Relaxed structures: Au2HgSiSSe3

In Au2HgSiSSe3, every Au atom was replaced by Na or Cu. Each began in the structure of Au2HgSiSSe3, and the atoms and the lattice relaxed within its symmetry.

Au2HgSiSSe3 (Cm), relaxed in r2SCAN (our DFT code):
{"group": "Cm", "cell": {"a": 8.804, "b": 7.926, "c": 7.28, "beta": 126.88}, "sites": [["Au", "4b", 0.4072, 0.3067, 0.9889], ["Hg", "2a", 0.1123, 0, 0.4999], ["S", "2a", 0.3451, 0.5, 0.6995], ["Se", "2a", 0.4757, 0, 0.7848], ["Se", "4b", 0.3815, 0.2308, 0.2939], ["Si", "2a", 0.0439, 0.5, 0.5258]]}

Au2HgSiSSe3 (Cm), relaxed in WC (SIESTA) (doubtful: it relaxed to a cell whose proportions differ from the given one's by over 8%):
{"group": "Cm", "cell": {"a": 8.581, "b": 8.11, "c": 6.738, "beta": 128.85}, "sites": [["Au", "4b", 0.437, 0.3022, 0.0101], ["Hg", "2a", 0.1266, 0.5, 0.5392], ["S", "2a", 0.1789, 0, 0.32], ["Se", "2a", 0.1513, 0.5, 0.1736], ["Se", "4b", 0.0725, 0.2236, 0.7126], ["Si", "2a", 0.0031, 0, 0.4464]]}

Na2HgSiSSe3 (Cm), relaxed in r2SCAN (our DFT code):
{"group": "Cm", "cell": {"a": 7.758, "b": 8.094, "c": 6.821, "beta": 110.21}, "sites": [["Hg", "2a", 0.0352, 0.5, 0.5048], ["Na", "4b", 0.4282, 0.2567, 0.0347], ["S", "2a", 0.1759, 0, 0.2619], ["Se", "2a", 0.227, 0.5, 0.2288], ["Se", "4b", 0.0801, 0.2135, 0.6967], ["Si", "2a", 0.0241, 0, 0.4662]]}

Cu2HgSiSSe3 (Cm), relaxed in WC (SIESTA):
{"group": "Cm", "cell": {"a": 7.982, "b": 8.034, "c": 6.628, "beta": 126.54}, "sites": [["Cu", "4b", 0.0003, 0.2332, 0.995], ["Hg", "2a", 0.0068, 0.5, 0.5188], ["S", "2a", 0.4089, 0.5, 0.7697], ["Se", "2a", 0.3627, 0, 0.7914], ["Se", "4b", 0.3715, 0.275, 0.2439], ["Si", "2a", 0.4992, 0.5, 0.5179]]}
